Computed properties of AlGa3S4Br4 (Cm)

AlGa3S4Br4 was derived from GaSI (Pmn21) by replacing 25% of the Ga by Al in an ordered pattern, then replacing I by Br.

How was it computed?
Structure relaxed by HSE06+D3 in the program VASP. Also run on that structure: G0W0@r2SCAN (VASP).

Computing times, on virtual CPUs of a shared AMD EPYC server
Method | k-points | One run
HSE06+D3 (VASP) | 3×3×2 | not given
r2SCAN+D3(BJ) (our DFT code) | 5×5×3 | 67 s on 1 CPU
r2SCAN (VASP) | 5×5×3 | not given
DSH (VASP) | 3×3×2 | not given
G0W0@r2SCAN (VASP) | 2×2×2 | not given
evGW@r2SCAN (VASP) | 2×2×2 | not given
One run is the wall time to compute the 12-atom cell from scratch, at fixed geometry with those k-points, plus any analysis of its bands, orbitals and charges, which differs between methods. One run of DSH (VASP) leaves out the run for its permittivity. Semilocal runs correct the energies, forces and stresses of HSE06+D3 (VASP) for a coarse k-mesh, and a single run's time leaves them out.

The G0W0@r2SCAN gap is rough, as its basis and k-mesh aren't fully converged. HSE06+D3 (VASP): In tests on layered crystals, this functional mostly had a layer's own lattice within 1%, but put the layers 2 to 3% too far apart. The HSE06+D3 k-mesh is coarse, which can put its gap about 0.05 eV off.

Where are the atoms?
The crystal is monoclinic (Cm). Its primitive cell in extended XYZ format, in Å:
12
Lattice="-3.7004 0.0046 -5.2888 3.7004 0.0046 -5.2888 0 -8.0982 0.0088" pbc="T T T"
S 0 -0.968 -6.513
S 0 -0.938 -1.223
S -1.864 -7.135 -3.882
S 1.864 -7.135 -3.882
Al 0 -7.114 -10.546
Ga 0 -7.123 -5.263
Ga 1.849 -0.959 -7.908
Ga -1.849 -0.959 -7.908
Br 0 -5.194 -6.463
Br 0 -5.223 -1.147
Br -1.847 -2.894 -3.817
Br 1.847 -2.894 -3.817

What does the calculation predict?
Property | Method and value
Band gap (eV) | HSE06+D3 gives 3.54, G0W0@r2SCAN gives 4.52
Volume per atom (Å³) | HSE06+D3 gives 26.41
Harmonic-mean electron mass (m_e) | HSE06+D3 gives 0.382

In HSE06+D3 the gap is nearly direct; the valence edge is mainly Br p. evGW@r2SCAN tends to overestimate gaps. The self-consistent evGW@r2SCAN in the program VASP gives a band gap of 5.03 eV. rVV10 in the program VASP disagrees on the band gap, giving 1.80 eV. The machine-learned potential PET-OMAD-S+D3(BJ) disagrees on the volume per atom, giving 23.61 Å³.

What is known of its stability?
At 0 K, rVV10 in our DFT code finds no imaginary vibration at the zone centre.